Relaxed structures: WMo3SSe7

In WMo3SSe7, one Mo atom in 12 (site 1 of 3) was replaced by V, Sb or Bi. All runs used one cell of 48 atoms, in which the atoms and the lattice relaxed.

WMo3SSe7 (P3m1), relaxed in rVV10:
{"group": "P3m1", "cell": {"a": 3.337, "c": 26.106}, "sites": [["Mo", "1a", 0, 0, 0.6295], ["Mo", "1b", "1/3", "2/3", 0.3768], ["Mo", "1b", "1/3", "2/3", 0.8717], ["S", "1b", "1/3", "2/3", 0.6879], ["Se", "1a", 0, 0, 0.3119], ["Se", "1a", 0, 0, 0.4417], ["Se", "1a", 0, 0, 0.8068], ["Se", "1a", 0, 0, 0.9366], ["Se", "1b", "1/3", "2/3", 0.0591], ["Se", "1b", "1/3", "2/3", 0.1895], ["Se", "1b", "1/3", "2/3", 0.5642], ["W", "1a", 0, 0, 0.1243]]}

V substituting for Mo (site 1 of 3) in WMo3SSe7 (P3m1), 1 in 12, spin-polarized, relaxed in rVV10:
{"group": "P3m1", "cell": {"a": 6.681, "c": 25.953}, "sites": [["Mo", "1a", 0, 0, 0.8714], ["Mo", "1c", "2/3", "1/3", 0.6291], ["Mo", "3d", 0.1667, 0.3333, 0.6292], ["Mo", "3d", 0.5, 0, 0.8714], ["Mo", "3d", 0.5007, 0.0014, 0.3768], ["S", "1a", 0, 0, 0.6877], ["S", "3d", 0.5001, 0.0001, 0.6877], ["Se", "1a", 0, 0, 0.0595], ["Se", "1a", 0, 0, 0.1905], ["Se", "1a", 0, 0, 0.5634], ["Se", "1c", "2/3", "1/3", 0.3115], ["Se", "1c", "2/3", "1/3", 0.4421], ["Se", "1c", "2/3", "1/3", 0.8062], ["Se", "1c", "2/3", "1/3", 0.9366], ["Se", "3d", 0.0003, 0.5001, 0.5633], ["Se", "3d", 0.0003, 0.5002, 0.1906], ["Se", "3d", 0.1636, 0.3273, 0.313], ["Se", "3d", 0.1637, 0.3274, 0.4407], ["Se", "3d", 0.1667, 0.3333, 0.8062], ["Se", "3d", 0.1667, 0.3333, 0.9366], ["Se", "3d", 0.5001, 0.0001, 0.0595], ["V", "1a", 0, 0, 0.3768], ["W", "1c", "2/3", "1/3", 0.1251], ["W", "3d", 0.1667, 0.3333, 0.125]]}

Bi substituting for Mo (site 1 of 3) in WMo3SSe7 (P3m1), 1 in 12, spin-polarized, relaxed in rVV10:
{"group": "P3m1", "cell": {"a": 6.749, "c": 26.116}, "sites": [["Bi", "1a", 0, 0, 0.377], ["Mo", "1a", 0, 0, 0.8715], ["Mo", "1c", "2/3", "1/3", 0.6319], ["Mo", "3d", 0, 0.5, 0.8715], ["Mo", "3d", 0.0103, 0.5051, 0.3772], ["Mo", "3d", 0.1667, 0.3334, 0.6315], ["S", "1a", 0, 0, 0.6892], ["S", "3d", 0.0006, 0.5003, 0.6894], ["Se", "1a", 0, 0, 0.0576], ["Se", "1a", 0, 0, 0.187], ["Se", "1a", 0, 0, 0.5665], ["Se", "1c", "2/3", "1/3", 0.315], ["Se", "1c", "2/3", "1/3", 0.4394], ["Se", "1c", "2/3", "1/3", 0.8072], ["Se", "1c", "2/3", "1/3", 0.9358], ["Se", "3d", 0.0004, 0.5002, 0.0575], ["Se", "3d", 0.1667, 0.3333, 0.8072], ["Se", "3d", 0.1667, 0.3333, 0.9358], ["Se", "3d", 0.1832, 0.3664, 0.4476], ["Se", "3d", 0.1836, 0.3672, 0.3067], ["Se", "3d", 0.5005, 0.001, 0.1868], ["Se", "3d", 0.5006, 0.0012, 0.5667], ["W", "1c", "2/3", "1/3", 0.122], ["W", "3d", 0.1667, 0.3334, 0.1223]]}
